Tetragonal ZrCdAg2 from first principles

ZrCdAg2 was built from ZrAuAg2 (I-4m2) by replacing Au by Cd.

How was it computed?
Our DFT code relaxed the cell in r2SCAN, with our DFT code's soft PAW datasets, plane waves to 500 eV, Gaussian smearing of 0.1 eV. A copy was also relaxed with PBEsol (our DFT code).

Computing times, on virtual CPUs of a shared AMD EPYC server
Method | k-points | One run
r2SCAN (our DFT code) | 12×12×12 | 81 s on 1 CPU
r2SCAN (VASP) | 12×12×12 | not given
PBEsol (our DFT code) | 12×12×12 | 28 s on 1 CPU
r2SCAN+SOC (our DFT code) | 12×12×12 | 1.7 min on 2 CPUs
r2SCAN-L (VASP) | 12×12×12 | not given
HSE06 (our DFT code) | 10×10×10 | 48 s on 8 CPUs
HSE12s (our DFT code) | 10×10×10 | 59 s on 8 CPUs
One run is the wall time to compute the 4-atom cell from scratch, at fixed geometry with those k-points, plus any analysis of its bands, orbitals and charges, which differs between methods.

To within 0.02 Å, the relaxed crystal has the higher symmetry F-43m. A machine-learned potential finds that this structure, once disturbed, distorts and gains at least 12 meV per atom. In a test of crystals so near a higher symmetry, about one in twenty had stopped over 1 meV per atom short of its minimum. The plasma energy is the unscreened one, from the bands' slopes on the Fermi surface, which was sampled on a fine grid of its own, and not on the k-mesh. It is not the plasmon's energy, which is shifted by transitions between bands. Among metals that have been measured, Drude fits to optical data mostly come within 10% of such values for simple and noble metals. They are up to about 40% lower for transition metals and their compounds, and lower still for strongly correlated ones. The mean over directions is a root mean square. The product ρλ of resistivity and mean free path follows from the Fermi surface alone, which was sampled on a fine grid of its own, and not on the k-mesh. It assumes one mean free path λ for all electrons, and gives neither ρ nor λ by itself. The smaller it is, the less resistivity a thin film's or wire's surfaces add. As a guide to real films it is rough: among metals that have been measured, fits to resistivity against thickness match it for some, and are larger for most, at times tenfold. The mean over directions is a harmonic one.

Where are the atoms?
The crystal is tetragonal (I-4m2). Its primitive cell in POSCAR format:
ZrCdAg2
1.0
-2.3758 2.3758 3.3592
2.3758 -2.3758 3.3592
2.3758 2.3758 -3.3592
Zr Ag Cd
1 2 1
Direct
0 0 0
0.5 0.5 0
0.25 0.75 0.5
0.75 0.25 0.5

What does the calculation predict?
Method | Formation energy (eV/atom) | Volume per atom (Å³) | Drude plasma energy (mean over directions), in eV | Resistivity times mean free path, ρλ (mean over directions), in 10⁻¹⁶ Ω m²
r2SCAN | −0.028 | 18.96 | 3.91 | 17.9
PBEsol | −0.079 | 18.40 | 3.89 | 17.4

It has no band gap in r2SCAN. It has none in HSE06 or HSE12s either.

What is known of its stability?
At 0 K, PBEsol finds no imaginary vibration at the zone centre, though the machine-learned potential PET-OMAD-S finds it unstable, with imaginary vibration in a supercell of 32 atoms (down to 31i cm⁻¹).